Relaxed structures: Ni3Cu

One point defect at a time was put into Ni3Cu: Ni vacancy (next to 4 Cu and 8 Ni); Cu vacancy. The perfect cell has 36 atoms. Its lattice was held, and the atoms relaxed.

Ni3Cu (Imm2), spin-polarized, relaxed in r2SCAN:
{"group": "Imm2", "cell": {"a": 2.462, "b": 8.121, "c": 4.291}, "sites": [["Cu", "2b", 0, 0.5, 0.005], ["Ni", "2a", 0, 0, 0.0033], ["Ni", "4d", 0, 0.2528, 0.6701]]}

A neutral Ni vacancy (next to 4 Cu and 8 Ni) in Ni3Cu (Imm2), 36-atom cell, spin-polarized, relaxed in PBEsol:
{"group": "Imm2", "cell": {"a": 7.365, "b": 8.078, "c": 12.829}, "sites": [["Cu", "2b", 0, 0.5, 0.0013], ["Cu", "2b", 0, 0.5, 0.3341], ["Cu", "2b", 0, 0.5, 0.668], ["Cu", "4c", 0.1639, 0, 0.8391], ["Cu", "4c", 0.1648, 0, 0.1646], ["Cu", "4c", 0.1663, 0, 0.5017], ["Ni", "2a", 0, 0, 0.3325], ["Ni", "2a", 0, 0, 0.6698], ["Ni", "4c", 0.1671, 0.5, 0.5008], ["Ni", "4c", 0.1672, 0.5, 0.1674], ["Ni", "4c", 0.1673, 0.5, 0.8338], ["Ni", "4d", 0, 0.2515, 0.2226], ["Ni", "4d", 0, 0.2524, 0.5576], ["Ni", "4d", 0, 0.2529, 0.8906], ["Ni", "8e", 0.1648, 0.2457, 0.0557], ["Ni", "8e", 0.1671, 0.2481, 0.3909], ["Ni", "8e", 0.1677, 0.2472, 0.724]]}

A neutral Ni vacancy (next to 4 Cu and 8 Ni) in Ni3Cu (Imm2), 36-atom cell, spin-polarized, relaxed in r2SCAN:
{"group": "Imm2", "cell": {"a": 7.387, "b": 8.121, "c": 12.874}, "sites": [["Cu", "2b", 0, 0.5, 0.002], ["Cu", "2b", 0, 0.5, 0.3346], ["Cu", "2b", 0, 0.5, 0.6686], ["Cu", "4c", 0.1639, 0, 0.8395], ["Cu", "4c", 0.165, 0, 0.1648], ["Cu", "4c", 0.166, 0, 0.5022], ["Ni", "2a", 0, 0, 0.3327], ["Ni", "2a", 0, 0, 0.6705], ["Ni", "4c", 0.1668, 0.5, 0.5009], ["Ni", "4c", 0.1672, 0.5, 0.1682], ["Ni", "4c", 0.1681, 0.5, 0.8347], ["Ni", "4d", 0, 0.2517, 0.222], ["Ni", "4d", 0, 0.2528, 0.5574], ["Ni", "4d", 0, 0.254, 0.8898], ["Ni", "8e", 0.1649, 0.2457, 0.0554], ["Ni", "8e", 0.1674, 0.2479, 0.3906], ["Ni", "8e", 0.1677, 0.247, 0.7234]]}

A neutral Cu vacancy in Ni3Cu (Imm2), 36-atom cell, spin-polarized, relaxed in PBEsol:
{"group": "Imm2", "cell": {"a": 7.365, "b": 8.078, "c": 12.829}, "sites": [["Cu", "2b", 0, 0.5, 0.0008], ["Cu", "2b", 0, 0.5, 0.3346], ["Cu", "4c", 0.1657, 0, 0.5007], ["Cu", "4c", 0.1668, 0, 0.8347], ["Cu", "4c", 0.1733, 0, 0.1673], ["Ni", "2a", 0, 0, 0.0016], ["Ni", "2a", 0, 0, 0.3322], ["Ni", "2a", 0, 0, 0.6672], ["Ni", "4c", 0.1637, 0.5, 0.8312], ["Ni", "4c", 0.1646, 0.5, 0.502], ["Ni", "4c", 0.1673, 0.5, 0.1674], ["Ni", "4d", 0, 0.2514, 0.2234], ["Ni", "4d", 0, 0.2531, 0.8903], ["Ni", "4d", 0, 0.2579, 0.5597], ["Ni", "8e", 0.1645, 0.2503, 0.7237], ["Ni", "8e", 0.1666, 0.2471, 0.3907], ["Ni", "8e", 0.1677, 0.2473, 0.0576]]}

A neutral Cu vacancy in Ni3Cu (Imm2), 36-atom cell, spin-polarized, relaxed in r2SCAN:
{"group": "Imm2", "cell": {"a": 7.387, "b": 8.121, "c": 12.874}, "sites": [["Cu", "2a", 0, 0, 0.3347], ["Cu", "2a", 0, 0, 0.6686], ["Cu", "4c", 0.1659, 0.5, 0.8346], ["Cu", "4c", 0.1668, 0.5, 0.1687], ["Cu", "4c", 0.1728, 0.5, 0.5013], ["Ni", "2b", 0, 0.5, 0.0012], ["Ni", "2b", 0, 0.5, 0.3357], ["Ni", "2b", 0, 0.5, 0.6663], ["Ni", "4c", 0.1639, 0, 0.1653], ["Ni", "4c", 0.1647, 0, 0.8361], ["Ni", "4c", 0.1674, 0, 0.5013], ["Ni", "4d", 0, 0.2426, 0.8924], ["Ni", "4d", 0, 0.2466, 0.223], ["Ni", "4d", 0, 0.2482, 0.5563], ["Ni", "8e", 0.1642, 0.2499, 0.0562], ["Ni", "8e", 0.1665, 0.2531, 0.7234], ["Ni", "8e", 0.1676, 0.2531, 0.3903]]}
